Relaxed structures: Sr2MoAlO6

One point defect at a time was put into Sr2MoAlO6: Al-on-Mo antisite; O interstitial. The perfect cell has 40 atoms. Its lattice was held, and the atoms relaxed.

A neutral Al-on-Mo antisite in Sr2MoAlO6 (Fm-3m), 40-atom cell, spin-polarized, relaxed in r2SCAN:
{"group": "Pm-3m", "cell": {"a": 7.735}, "sites": [["Al", "1a", 0, 0, 0], ["Al", "1b", 0.5, 0.5, 0.5], ["Al", "3c", 0, 0.5, 0.5], ["Mo", "3d", 0, 0, 0.5], ["O", "6e", 0, 0, 0.2491], ["O", "6f", 0.2452, 0.5, 0.5], ["O", "12h", 0, 0.2494, 0.5], ["Sr", "8g", 0.26, 0.26, 0.26]]}

A neutral Al-on-Mo antisite in Sr2MoAlO6 (Fm-3m), 40-atom cell, spin-polarized, relaxed in PBEsol:
{"group": "Pm-3m", "cell": {"a": 7.71}, "sites": [["Al", "1a", 0, 0, 0], ["Al", "1b", 0.5, 0.5, 0.5], ["Al", "3c", 0, 0.5, 0.5], ["Mo", "3d", 0, 0, 0.5], ["O", "6e", 0, 0, 0.2491], ["O", "6f", 0.2456, 0.5, 0.5], ["O", "12h", 0, 0.2497, 0.5], ["Sr", "8g", 0.2601, 0.2601, 0.2601]]}

A neutral O interstitial in Sr2MoAlO6 (Fm-3m), 40-atom cell, spin-polarized, relaxed in r2SCAN:
{"group": "Amm2", "cell": {"a": 7.735, "b": 10.939, "c": 10.939}, "sites": [["Al", "2a", 0, 0, 0.4943], ["Al", "2a", 0, 0, 0.9958], ["Al", "4e", 0.5, 0.2473, 0.2513], ["Mo", "2b", 0.5, 0, 0.4974], ["Mo", "2b", 0.5, 0, 0.9757], ["Mo", "4d", 0, 0.2467, 0.2492], ["O", "2b", 0.5, 0, 0.8094], ["O", "4c", 0.2474, 0, 0.4979], ["O", "4c", 0.2494, 0, 0.9914], ["O", "4d", 0, 0.1221, 0.3742], ["O", "4d", 0, 0.1227, 0.1208], ["O", "4d", 0, 0.1241, 0.619], ["O", "4d", 0, 0.1244, 0.8732], ["O", "4e", 0.5, 0.1162, 0.3688], ["O", "4e", 0.5, 0.1203, 0.1302], ["O", "4e", 0.5, 0.1295, 0.6178], ["O", "4e", 0.5, 0.1717, 0.9107], ["O", "8f", 0.2523, 0.249, 0.7491], ["Sr", "4c", 0.2263, 0, 0.7383], ["Sr", "4c", 0.2627, 0, 0.2413], ["Sr", "8f", 0.2495, 0.2482, 0.5032]]}

A neutral O interstitial in Sr2MoAlO6 (Fm-3m), 40-atom cell, spin-polarized, relaxed in PBEsol:
{"group": "Amm2", "cell": {"a": 7.71, "b": 10.903, "c": 10.903}, "sites": [["Al", "2a", 0, 0, 0.4947], ["Al", "2a", 0, 0, 0.9962], ["Al", "4e", 0.5, 0.2488, 0.2513], ["Mo", "2b", 0.5, 0, 0.497], ["Mo", "2b", 0.5, 0, 0.9771], ["Mo", "4d", 0, 0.2469, 0.2493], ["O", "2b", 0.5, 0, 0.8091], ["O", "4c", 0.2463, 0, 0.4979], ["O", "4c", 0.2486, 0, 0.9913], ["O", "4d", 0, 0.1226, 0.1209], ["O", "4d", 0, 0.1228, 0.3737], ["O", "4d", 0, 0.1244, 0.8733], ["O", "4d", 0, 0.1248, 0.6201], ["O", "4e", 0.5, 0.1165, 0.3677], ["O", "4e", 0.5, 0.1197, 0.1296], ["O", "4e", 0.5, 0.1302, 0.6176], ["O", "4e", 0.5, 0.1726, 0.9111], ["O", "8f", 0.2514, 0.249, 0.7485], ["Sr", "4c", 0.2267, 0, 0.7394], ["Sr", "4c", 0.2637, 0, 0.2408], ["Sr", "8f", 0.2502, 0.2487, 0.5034]]}
